Relaxed structures: Sr5InGa5

One point defect at a time was put into Sr5InGa5: Sr vacancy (14-fold site); Ga interstitial; He interstitial. The perfect cell has 33 atoms. Its lattice was held, and the atoms relaxed.

Sr5InGa5 (P-6m2), relaxed in PBEsol:
{"group": "P-6m2", "cell": {"a": 5.764, "c": 10.376}, "sites": [["Ga", "2g", 0, 0, 0.3093], ["Ga", "3k", 0.3547, 0.1773, 0.5], ["In", "1c", "1/3", "2/3", 0], ["Sr", "1a", 0, 0, 0], ["Sr", "2h", "1/3", "2/3", 0.332], ["Sr", "2i", "2/3", "1/3", 0.1992]]}

A neutral Sr vacancy (14-fold site) in Sr5InGa5 (P-6m2), 33-atom cell, relaxed in PBEsol:
{"group": "P31m", "cell": {"a": 9.983, "c": 10.376}, "sites": [["Ga", "3c", 0, 0.4868, 0.5006], ["Ga", "3c", 0, 0.6633, 0.3173], ["Ga", "3c", 0, 0.6677, 0.6908], ["Ga", "6d", 0.1597, 0.3414, 0.5027], ["In", "1a", 0, 0, 0.9729], ["In", "2b", "1/3", "2/3", 0.9947], ["Sr", "1a", 0, 0, 0.6157], ["Sr", "2b", "1/3", "2/3", 0.3225], ["Sr", "2b", "1/3", "2/3", 0.6705], ["Sr", "3c", 0, 0.2741, 0.2137], ["Sr", "3c", 0, 0.32, 0.8032], ["Sr", "3c", 0, 0.6522, 0.0035]]}

A neutral Ga interstitial in Sr5InGa5 (P-6m2), 33-atom cell, relaxed in PBEsol:
{"group": "Amm2", "cell": {"a": 10.376, "b": 17.291, "c": 9.983}, "sites": [["Ga", "2a", 0, 0, 0.5001], ["Ga", "2b", 0.5, 0, 0.8145], ["Ga", "4c", 0.1932, 0, 0.3273], ["Ga", "4d", 0, 0.0801, 0.7441], ["Ga", "4d", 0, 0.0873, 0.242], ["Ga", "4d", 0, 0.1643, 0.011], ["Ga", "4d", 0, 0.2429, 0.2439], ["Ga", "8f", 0.1903, 0.1677, 0.8329], ["In", "2b", 0.5, 0, 0.0689], ["In", "4e", 0.5, 0.1704, 0.519], ["Sr", "2b", 0.5, 0, 0.3795], ["Sr", "4c", 0.1737, 0, 0.9937], ["Sr", "4c", 0.2675, 0, 0.6499], ["Sr", "4e", 0.5, 0.1742, 0.8435], ["Sr", "8f", 0.1672, 0.1704, 0.5002], ["Sr", "8f", 0.3006, 0.164, 0.1734]]}

A neutral He interstitial in Sr5InGa5 (P-6m2), 33-atom cell, relaxed in PBEsol:
34
Lattice="0 9.983 0 -8.6455 4.9915 0 0 0 10.3758" pbc="T T T"
In -5.568 3.394 0.173
Sr -2.916 1.725 2.029
Sr -5.773 6.689 2.006
Sr -0.027 6.702 2.036
Ga -2.937 5.041 3.139
Ga -0.038 0.036 3.2
Ga -5.802 10.033 3.161
Sr -0.025 3.373 3.364
Sr -2.919 8.374 3.378
Sr -5.816 3.375 3.459
Ga -1.639 0.968 5.086
Ga -2.941 3.285 5.12
Ga -7.101 5.942 5.115
Ga -4.443 5.935 5.138
Ga -1.395 5.903 5.129
Ga -7.335 10.898 5.141
Ga -0.041 8.228 5.176
Ga -5.782 8.283 5.155
Ga -4.298 10.924 5.155
Sr -0.034 3.314 6.824
Sr -5.815 3.39 6.926
Sr -2.897 8.389 6.862
Ga -0.105 0.15 7.009
Ga -2.935 5.024 7.107
Ga -5.815 10.057 7.149
Sr -0.167 6.422 8.178
Sr -2.92 1.734 8.285
Sr -5.748 6.785 8.254
He -7.723 13.331 8.763
Sr -8.618 5.058 10.333
Sr -2.861 5.082 10.326
In -8.642 8.371 10.293
In -2.849 8.403 10.282
Sr -5.759 10.034 10.352
